CrBiTe2 (R-3m)

This crystal was derived from CrSbS2 (P21/m) by replacing Sb by Bi, then replacing S by Te.

The geometry is from r2SCAN (our DFT code, 500 eV cutoff) under symmetry constraints. Values from PBEsol (our DFT code) and the machine-learned potential SevenNet-l3i5 follow a separate relaxation.

Computing times, on virtual CPUs of a shared AMD EPYC server
Method | k-points | One run
r2SCAN (our DFT code) | 10×10×10 | 3.3 min on 2 CPUs
r2SCAN (VASP) | 10×10×10 | not given
PBEsol (our DFT code) | 10×10×10 | 1.8 min on 2 CPUs
r2SCAN+rVV10 (our DFT code) | 10×10×10 | 95 s on 2 CPUs
HISS (our DFT code) | 6×6×6 | 38 s on 16 CPUs
HSE06 (our DFT code) | 6×6×6 | 42 s on 16 CPUs
SevenNet-l3i5 | n/a | under 1 s on 1 CPU
PBEsol+DMFT (w2dynamics) | 10×10×10 | not given
One run is the wall time to compute the 8-atom cell from scratch, at fixed geometry with those k-points, plus any analysis of its bands, orbitals and charges, which differs between methods. DMFT's k-points and times are for primitive cells, which can have fewer atoms, and one run covers its bands and all the iterations of its loop.

A machine-learned potential finds that this structure, once disturbed, distorts and gains at least 53 meV per atom. r2SCAN tends to overstate a metal's moments. The density of states is a broadened average over interpolated bands, and can be 20% or more from the value at the Fermi level itself. Bulk CrBiTe2 was computed with one antiparallel order, which can lower its symmetry. At its relaxed geometry under PBEsol, the parallel order ends within 15 meV per magnetic atom, so the true order is left open.

data_CrBiTe2
_symmetry_space_group_name_H-M 'R-3m'
_symmetry_Int_Tables_number 166
_cell_length_a 3.866
_cell_length_b 3.866
_cell_length_c 27.871
_cell_angle_alpha 90
_cell_angle_beta 90
_cell_angle_gamma 120
loop_
_atom_site_label
_atom_site_fract_x
_atom_site_fract_y
_atom_site_fract_z
Te1 0 0 0.1119
Cr1 0 0 0.5
Bi1 0 0 0

At 0 K, PBEsol finds no imaginary vibration at the zone centre, though SevenNet-l3i5 finds it unstable, with imaginary vibration in a supercell of 32 atoms (down to 71i cm⁻¹).

Property | r2SCAN | PBEsol | SevenNet-l3i5
Formation energy (eV/atom) | −0.247 | −0.054 | −0.118
Volume per atom (Å³) | 30.06 | 28.21 | 29.56
Bulk modulus (GPa) | n/a | 48 | 46
Density of states within 0.4 eV of E_F (states/eV per atom) | 0.30 | 0.44 | n/a
Shear modulus (GPa) | n/a | 10 | 6

It has no band gap in r2SCAN, and the states at the Fermi level are mainly Te p and Bi p. Dynamical mean-field theory (PBEsol+DMFT in w2dynamics; U = 4.5 eV and J = 0.7 eV on Cr d; a static U of 2 eV on Te p) describes the paramagnet at 600 K. Such results depend on U and J, and some true Mott insulators stay metals. The paramagnet is a bad metal, in which d electrons of Cr scatter too strongly to form quasiparticles, so it has no mass enhancement. It has unscreened d moments of up to 3.3 μB.